Trigonal Cu3In2GaS3Se3 from first principles

Cu3In2GaS3Se3 was modelled from CuInSSe (P3m1; itself made from CdSe by substitution) by replacing 33.3% of the In by Ga in an ordered pattern.

Method
VASP relaxed the cell in PBEsol, with PBE PAW potentials (S, Cu, Ga_d, Se, In_d), a 500 eV cutoff, Gaussian smearing of 0.1 eV. That geometry also served for r2SCAN (VASP). A copy was also relaxed with the machine-learned potential PET-MAD-S 1.6.

Computing times, on virtual CPUs of a shared server
Method | k-points | One run
PBEsol (VASP) | 5×6×6 | 4.5 min on 2 CPUs
r2SCAN (VASP) | 5×6×6 | 6.9 min on 8 CPUs
PET-MAD-S 1.6 | n/a | under 1 s on 1 CPU
One run is the wall time to compute the 12-atom cell from scratch, at fixed geometry with those k-points, plus any analysis of its bands, orbitals and charges, which differs between methods.

The density of states is a broadened average over interpolated bands, and can be 20% or more from the value at the Fermi level itself. The formation energy's elemental references include the S8 molecule.

Properties
Formation energy (eV/atom): PBEsol gives −0.394, PET-MAD-S 1.6 gives −0.523
Volume per atom (Å³): PBEsol gives 21.76, PET-MAD-S 1.6 gives 22.14
Bulk modulus (GPa): PET-MAD-S 1.6 gives 64
Density of states within 0.4 eV of E_F (states/eV per atom): PBEsol gives 0.23, r2SCAN gives 0.18

It has no band gap in PBEsol, and the states at the Fermi level are mainly Cu d and Se p.

Stability
At 0 K, PET-MAD-S 1.6 finds no imaginary vibration at the zone centre. Its PBEsol energy of mixing from CuInSSe and CuGaSSe in the P3m1 structure is −5 meV/atom.

Structure
The crystal is trigonal (P31m). Its primitive cell in fractional coordinates:
a, b, c = 6.446, 6.839, 6.839 Å; α, β, γ = 60°, 90°, 90°
S 0.6519 0.3131 0
S 0.6519 0.6869 0.3131
S 0.6519 0 0.6869
Cu 0.0067 0.3268 0
Cu 0.0067 0.6732 0.3268
Cu 0.0067 0 0.6732
Se 0.1274 0 0
Se 0.0908 0.3333 0.3333
Se 0.0908 0.6667 0.6667
Ga 0.4926 0 0
In 0.4838 0.3333 0.3333
In 0.4838 0.6667 0.6667